Computed properties of KLaHf2O6 (I-42m)

The starting structure is that of SrTiO3 (I4/mcm), with Ti replaced by Hf and Sr replaced by equal parts of K and La in one ordered arrangement.

The geometry is from PBEsol (our DFT code, 420 eV cutoff) under symmetry constraints. Values from the machine-learned potential SevenNet-l3i5 and r2SCAN+D3(BJ) (our DFT code) follow a separate relaxation.

Computing times, on virtual CPUs of a shared Intel Xeon (Granite Rapids) server
Method | k-points | One run
PBEsol (our DFT code) | 6×6×6 | 73 s on 1 CPU
r2SCAN+D3(BJ) (our DFT code) | 6×6×6 | 52 s on 1 CPU
HSE06@PBE (GPAW) | 4×4×4 | not given
SevenNet-l3i5 | n/a | under 1 s on 1 CPU
One run is the wall time to compute the 10-atom cell from scratch, at fixed geometry with those k-points, plus any analysis of its bands, orbitals and charges, which differs between methods.

The crystal is tetragonal (I-42m). Its primitive cell in POSCAR format:
KLaHf2O6
1.0
-2.8439 2.8439 4.1613
2.8439 -2.8439 4.1613
2.8439 2.8439 -4.1613
O K La Hf
6 1 1 2
Direct
0.5826 0.5826 0.6184
0.0359 0.4174 0
0.4174 0.0359 0
0.9641 0.9641 0.3816
0.5 0 0.5
0 0.5 0.5
0.5 0.5 0
0 0 0
0.75 0.25 0.5
0.25 0.75 0.5

La has 8 O at 2.43 to 2.84 Å.

Property | Method and value
Band gap (eV) | PBEsol gives 4.06, r2SCAN+D3(BJ) gives 4.60
Formation energy (eV/atom) | PBEsol gives −3.293, SevenNet-l3i5 gives −3.281, r2SCAN+D3(BJ) gives −3.569
Volume per atom (Å³) | PBEsol gives 13.46, SevenNet-l3i5 gives 13.83, r2SCAN+D3(BJ) gives 13.53
Harmonic-mean hole mass (m_e) | PBEsol gives 1.22
Highest TO phonon at Γ (cm⁻¹) | PBEsol gives 798, SevenNet-l3i5 gives 781

In PBEsol the valence edge is mainly O p.

At 0 K, PBEsol finds it unstable, with imaginary vibration at the zone centre (down to 91i cm⁻¹).